Computed properties of Cd2Hg4SeS5 (P1)

Cd2Hg4SeS5 was built from CdHg2Se3 (Cc) by replacing 83.3% of the Se by S in an ordered pattern.

Method
Structure relaxed by r2SCAN in the program VASP. Also run on that structure: the hybrid HSE06 (VASP). Relaxed separately: PBEsol (GPAW).

Computing times, on virtual CPUs of a shared Intel Xeon server
Method | k-points | One run
r2SCAN (VASP) | 4×4×4 | not given
PBEsol (GPAW) | 4×4×4 | 2.9 min on 6 CPUs
HSE06 (VASP) | 2×2×2 | not given
One run is the wall time to compute the 12-atom cell from scratch, at fixed geometry with those k-points, plus any analysis of its bands, orbitals and charges, which differs between methods.

Spin-orbit coupling is left out of the properties listed below, though the crystal holds Hg. The formation energy's elemental references include the S8 molecule.

Properties
Method | Band gap (eV) | Formation energy (eV/atom) | Volume per atom (Å³)
r2SCAN | 0.24 | −0.390 | 26.48
HSE06 | 0.85 | n/a | n/a
PBEsol | 0.00 | −0.353 | 25.82

The r2SCAN gap is so narrow that the bands may be crossed or inverted. SOGGA11 in the program VASP disagrees on the volume per atom, giving 29.10 Å³.

Stability
At 0 K, the machine-learned potential MACE-MPA-0+D3(BJ) finds no imaginary vibration at the zone centre. Its r2SCAN energy of mixing from CdHg2Se3 and CdHg2S3 in the Cc structure is +5 meV/atom.

Structure
The crystal is triclinic (P1). Its primitive cell in POSCAR format:
Cd2Hg4SeS5
1.0
3.648 -6.3204 0.0002
3.6502 6.3216 -0.0007
-2.4407 -0.0009 6.8876
S Se Cd Hg
5 1 2 4
Direct
0.957 0.7894 0.1235
0.7903 0.956 0.6261
0.2926 0.4601 0.1272
0.1267 0.6262 0.6259
0.6268 0.1253 0.1251
0.4599 0.2966 0.6283
0.414 0.5925 0.4967
0.5857 0.4189 0.0124
0.9183 0.0835 0.0002
0.0751 0.9088 0.496
0.7583 0.248 0.4988
0.251 0.7505 0.9997

Cd has 3 S at 2.54 to 2.55 and 1 Se at 2.65 Å.